Orthorhombic RuCo3 from first principles

RuCo3 was built from IrCo3 (Cmc21; itself made from Co by substitution) by replacing Ir by Ru.

Structure relaxed by PBE in the program VASP. Relaxed separately: the machine-learned potential SevenNet-0.

Computing times, on virtual CPUs of a shared server
Method | k-points | One run
PBE (VASP) | 8×8×8 | 2.7 min on 4 CPUs
SevenNet-0 | n/a | under 1 s on 1 CPU
One run is the wall time to compute the 8-atom cell from scratch, at fixed geometry with those k-points, plus any analysis of its bands, orbitals and charges, which differs between methods.

The density of states is a broadened average over interpolated bands, and can be 20% or more from the value at the Fermi level itself. Bulk RuCo3 was computed with parallel spins. At its relaxed geometry under PBE, the lower of two antiparallel starts ends about 30 meV per magnetic atom higher, and no other order was tried.

Property | PBE | SevenNet-0
Formation energy (eV/atom) | 0.107 | 0.096
Spin moment per atom (μB) | 0.99 | n/a
Volume per atom (Å³) | 11.54 | 11.57
Bulk modulus (GPa) | n/a | 206
Density of states at E_F (states/eV per atom) | 1.27 | n/a

It has no band gap in PBE, and the states at the Fermi level are mainly Co d and Ru d.

At 0 K, SevenNet-0 finds no imaginary vibration in a supercell of 64 atoms. In PBE it is unstable against its elements.

data_RuCo3
_symmetry_space_group_name_H-M 'Cmc21'
_symmetry_Int_Tables_number 36
_cell_length_a 8.144
_cell_length_b 5.105
_cell_length_c 4.442
_cell_angle_alpha 90
_cell_angle_beta 90
_cell_angle_gamma 90
loop_
_atom_site_label
_atom_site_fract_x
_atom_site_fract_y
_atom_site_fract_z
Co1 0.2482 0.374 0.1659
Co2 0 0.6171 0.3334
Ru1 0 0.1247 0.3348